Computed properties of Au2In2Te3S (C2)

This crystal was built from CuInS2 (I-42d) by replacing 75% of the S by Te in an ordered pattern, then replacing Cu by Au.

How was it computed?
We optimised the atoms and lattice with plane-wave PBEsol in VASP, keeping the symmetry. We then ran the hybrid HSE06 (VASP) on the result. For comparison we relaxed it with the machine-learned potential PET-OMAD-S.

Computing times, on virtual CPUs of a shared Intel Xeon server
Method | k-points | One run
PBEsol (VASP) | 6×6×6 | 3.3 min on 4 CPUs
HSE06 (VASP) | 3×3×3 | 4.9 min on 16 CPUs
PET-OMAD-S | n/a | under 1 s on 1 CPU
One run is the wall time to compute the 8-atom cell from scratch, at fixed geometry with those k-points, plus any analysis of its bands, orbitals and charges, which differs between methods.

A machine-learned potential finds that this structure, once disturbed, distorts and gains at least 18 meV per atom. Spin-orbit coupling is left out of the properties listed below, though the crystal holds Te. The formation energy's elemental references include the S8 molecule.

Where are the atoms?
The crystal is monoclinic (C2). Its primitive cell in JSON:
{"lattice_angstrom": [[-3.0156, 3.0939, -6.0629], [3.2376, -3.0939, -6.1552], [-3.2376, -3.0939, 6.1552]], "species": ["Te", "Te", "Te", "S", "Au", "Au", "In", "In"], "fractional": [[0.6428, 0.5816, 0.4925], [0.375, 0.9164, 0.0414], [0.1072, 0.0998, 0.4388], [0.875, 0.4057, 0.0307], [0.8354, 0.2298, 0.6011], [0.9146, 0.0157, 0.8944], [0.2579, 0.7492, 0.5097], [0.4921, 0.5018, 0.9914]]}

What does the calculation predict?
Method | Band gap (eV) | Formation energy (eV/atom) | Volume per atom (Å³) | Bulk modulus (GPa)
PBEsol | 0.00 | −0.188 | 29.54 | n/a
HSE06 | 0.65 | n/a | n/a | n/a
PET-OMAD-S | n/a | −0.176 | 29.59 | 37

It has no band gap in PBEsol.

What is known of its stability?
At 0 K, PET-OMAD-S finds a vibration that is very soft or unstable.